Relaxed structures: CoNi3Si4

Biaxial strain was applied to CoNi3Si4 in the (001) plane. Positive strain is tensile. Indices refer to the conventional cell of the ordered crystal (Pmc21). The atoms and the rest of the lattice relaxed, so that the only stress is the imposed one.

CoNi3Si4 (Pmc21), -1.5% biaxial strain in the (001) plane, relaxed in r2SCAN (VASP):
{"group": "Pmc2_1", "cell": {"a": 6.391, "b": 5.575, "c": 5.213}, "sites": [["Co", "2a", 0, 0.4415, 0.5076], ["Ni", "2b", 0.5, 0.4371, 0.5071], ["Ni", "4c", 0.249, 0.0606, 0.4937], ["Si", "2a", 0, 0.1802, 0.1823], ["Si", "2b", 0.5, 0.1728, 0.1786], ["Si", "4c", 0.2455, 0.3305, 0.8185]]}

CoNi3Si4 (Pmc21), -1.5% biaxial strain in the (001) plane, relaxed in PBEsol (VASP):
{"group": "Pmc2_1", "cell": {"a": 6.333, "b": 5.556, "c": 5.244}, "sites": [["Co", "2a", 0, 0.4398, 0.5085], ["Ni", "2b", 0.5, 0.4358, 0.508], ["Ni", "4c", 0.2485, 0.0615, 0.4929], ["Si", "2a", 0, 0.1804, 0.183], ["Si", "2b", 0.5, 0.1721, 0.1798], ["Si", "4c", 0.2456, 0.3307, 0.8175]]}

CoNi3Si4 (Pmc21), -3% biaxial strain in the (001) plane, relaxed in r2SCAN (VASP):
{"group": "Pmc2_1", "cell": {"a": 6.294, "b": 5.49, "c": 5.284}, "sites": [["Co", "2a", 0, 0.4392, 0.5078], ["Ni", "2b", 0.5, 0.4353, 0.5075], ["Ni", "4c", 0.2489, 0.0617, 0.4934], ["Si", "2a", 0, 0.1808, 0.182], ["Si", "2b", 0.5, 0.1734, 0.1787], ["Si", "4c", 0.2457, 0.3296, 0.8186]]}

CoNi3Si4 (Pmc21), -3% biaxial strain in the (001) plane, relaxed in PBEsol (VASP):
{"group": "Pmc2_1", "cell": {"a": 6.237, "b": 5.472, "c": 5.321}, "sites": [["Co", "2a", 0, 0.4377, 0.5088], ["Ni", "2b", 0.5, 0.4342, 0.5086], ["Ni", "4c", 0.2485, 0.0624, 0.4923], ["Si", "2a", 0, 0.1811, 0.1828], ["Si", "2b", 0.5, 0.173, 0.18], ["Si", "4c", 0.2457, 0.3296, 0.8176]]}

CoNi3Si4 (Pmc21), -4.5% biaxial strain in the (001) plane, relaxed in r2SCAN (VASP) (doubtful: two programs disagree under PBEsol):
{"group": "Pmc2_1", "cell": {"a": 6.197, "b": 5.405, "c": 5.366}, "sites": [["Co", "2a", 0, 0.4371, 0.5081], ["Ni", "2b", 0.5, 0.4337, 0.5081], ["Ni", "4c", 0.2491, 0.0625, 0.4929], ["Si", "2a", 0, 0.1814, 0.182], ["Si", "2b", 0.5, 0.1742, 0.1792], ["Si", "4c", 0.2457, 0.3287, 0.8184]]}

CoNi3Si4 (Pmc21), -4.5% biaxial strain in the (001) plane, relaxed in PBEsol (VASP) (doubtful: two programs disagree under PBEsol):
{"group": "Pmc2_1", "cell": {"a": 6.14, "b": 5.387, "c": 5.422}, "sites": [["Co", "2a", 0, 0.4358, 0.509], ["Ni", "2b", 0.5, 0.4327, 0.5092], ["Ni", "4c", 0.2487, 0.0631, 0.4918], ["Si", "2a", 0, 0.1819, 0.1834], ["Si", "2b", 0.5, 0.1742, 0.1809], ["Si", "4c", 0.2457, 0.3285, 0.8169]]}

CoNi3Si4 (Pmc21), -4.5% biaxial strain in the (001) plane, other dimensions held, relaxed in r2SCAN (VASP):
{"group": "Pmc2_1", "cell": {"a": 6.197, "b": 5.405, "c": 5.137}, "sites": [["Co", "2a", 0, 0.4382, 0.5099], ["Ni", "2b", 0.5, 0.4339, 0.5096], ["Ni", "4c", 0.2493, 0.0631, 0.4912], ["Si", "2a", 0, 0.179, 0.1804], ["Si", "2b", 0.5, 0.1728, 0.1769], ["Si", "4c", 0.2461, 0.3305, 0.8204]]}

CoNi3Si4 (Pmc21), -4.5% biaxial strain in the (001) plane, other dimensions held, relaxed in PBEsol (VASP):
{"group": "Pmc2_1", "cell": {"a": 6.14, "b": 5.387, "c": 5.168}, "sites": [["Co", "2a", 0, 0.4369, 0.5107], ["Ni", "2b", 0.5, 0.4329, 0.5104], ["Ni", "4c", 0.249, 0.0638, 0.4904], ["Si", "2a", 0, 0.1794, 0.1811], ["Si", "2b", 0.5, 0.1726, 0.1779], ["Si", "4c", 0.2461, 0.3303, 0.8195]]}
